Computed properties of MnRu2In3 (P4/mmm)

MnRu2In3 was modelled from MnCo2Al3 (P4/mmm) by replacing Al by Tl, then replacing Tl by In, then replacing Co by Ru.

Method
VASP relaxed the cell in PBEsol, with PBE PAW potentials (Mn_pv, Ru_pv, In_d), a 500 eV cutoff, Gaussian smearing of 0.1 eV. That geometry also served for the hybrid HSE06 (our DFT code).

Computing times, on virtual CPUs of a shared AMD EPYC server
Method | k-points | One run
PBEsol (VASP) | 12×12×4 | not given
MS1 (VASP) | 12×12×4 | not given
r2SCAN (our DFT code) | 12×12×4 | 70 s on 1 CPU
HSE06 (our DFT code) | 10×10×3 | 49 s on 8 CPUs
PBEsol+DMFT (w2dynamics) | 12×12×4 | not given
One run is the wall time to compute the 6-atom cell from scratch, at fixed geometry with those k-points, plus any analysis of its bands, orbitals and charges, which differs between methods. DMFT's k-points and times are for primitive cells, which can have fewer atoms, and one run covers its bands and all the iterations of its loop.

The formation energy's elemental references include antiferromagnetic fcc Mn. The anisotropy is the energy with the spins across an axis, as a mean over such directions, less that with them along it. Here that axis is the crystal's main axis of symmetry. It is the spin-orbit part alone, with no dipolar or shape energy, for a perfectly ordered crystal at 0 K, from the magnetic force theorem on a finer k-mesh than the one listed (in the first method, 20×20×7). In tests on 17 metals, PBEsol gave the measured sign for 16, but came within a factor of two for only 10. HSE06 tends to make a metal's bands too wide and its moments too large, so a GGA is often nearer to measurement. Bulk MnRu2In3 was computed with parallel spins. At its relaxed geometry under PBEsol, the lower of two antiparallel starts ends within 15 meV per magnetic atom, so the true order is left open.

Structure
Tetragonal, P4/mmm (No. 123), with a = 3.241 Å, c = 9.318 Å
In 1d (1/2, 1/2, 1/2), 2h (1/2, 1/2, 0.169)
Mn 1a (0, 0, 0)
Ru 2g (0, 0, 0.327)

Properties
Property | PBEsol | HSE06
Formation energy (eV/atom) | 0.122 | n/a
Spin moment per atom (μB) | 0.54 | 0.64
Volume per atom (Å³) | 16.31 | n/a
Magnetocrystalline anisotropy (positive for an easy axis), in meV/atom | −0.079 | n/a

It has no band gap in PBEsol, and the states at the Fermi level are mainly Ru d and Mn d. It has none in HSE06 either. r2SCAN in our DFT code disagrees on the formation energy, giving −0.013 eV/atom. Dynamical mean-field theory (PBEsol+DMFT in w2dynamics; U = 6 eV and J = 0.76 eV on Mn d; U = 4.7 eV and J = 0.62 eV on Ru d) describes the paramagnet at 600 K. Such results depend on U and J. The paramagnet is a bad metal, in which d electrons of Mn scatter too strongly to form quasiparticles, so it has no mass enhancement. It has unscreened d moments of up to 3.3 μB.

Stability
At 0 K, PBEsol in our DFT code finds no imaginary vibration at the zone centre. In PBEsol it is unstable against its elements.